Orthorhombic BaSrZrRuO6 from first principles

This crystal was modelled from Sr2ZrRuO6 (P4/mmm; itself made from SrRuO3 by substitution) by replacing 50% of the Sr by Ba in an ordered pattern.

How was it computed?
PBEsol: plane-wave DFT (Quantum ESPRESSO), gave the structure
MACE-MPA-0: machine-learned potential, relaxed for itself
LDA: plane-wave DFT (VASP), at the PBEsol geometry

Computing times, on virtual CPUs of a shared server
Method | k-points | One run
PBEsol (Quantum ESPRESSO) | 5×5×8 | 1.9 min on 8 CPUs
LDA (VASP) | 5×5×8 | not given
MACE-MPA-0 | n/a | under 1 s on 1 CPU
One run is the wall time to compute the 10-atom cell from scratch, at fixed geometry with those k-points, plus any analysis of its bands, orbitals and charges, which differs between methods.

The density of states is a broadened average over interpolated bands, and can be 20% or more from the value at the Fermi level itself. PBEsol often misses the gap of magnetic compounds like this one. The spins were started parallel, and another order may lie lower.

What does the calculation predict?
Property | PBEsol | MACE-MPA-0 | LDA
Formation energy (eV/atom) | −2.621 | −2.630 | n/a
Spin moment per atom (μB) | 0.10 | n/a | 0.04
Volume per atom (Å³) | 13.23 | 14.10 | n/a
Bulk modulus (GPa) | n/a | 158 | n/a
Density of states within 0.4 eV of E_F (states/eV per atom) | 0.37 | n/a | 0.42

It has no band gap in PBEsol, and the states at the Fermi level are mainly Ru d and O p.

What is known of its stability?
At 0 K, MACE-MPA-0 finds it unstable, with imaginary vibration in a supercell of 80 atoms (down to 109i cm⁻¹).

Where are the atoms?
The crystal is orthorhombic (Pmmm). Its primitive cell in extended XYZ format, in Å:
10
Lattice="0 5.7505 0 0 0 5.7086 4.0306 0 0" pbc="T T T"
O 0 1.431 1.371
O 2.015 0 0
O 0 4.319 1.371
O 0 4.319 4.338
O 2.015 2.875 2.854
O 0 1.431 4.338
Ba 2.015 0 2.854
Sr 2.015 2.875 0
Zr 0 2.875 2.854
Ru 0 0 0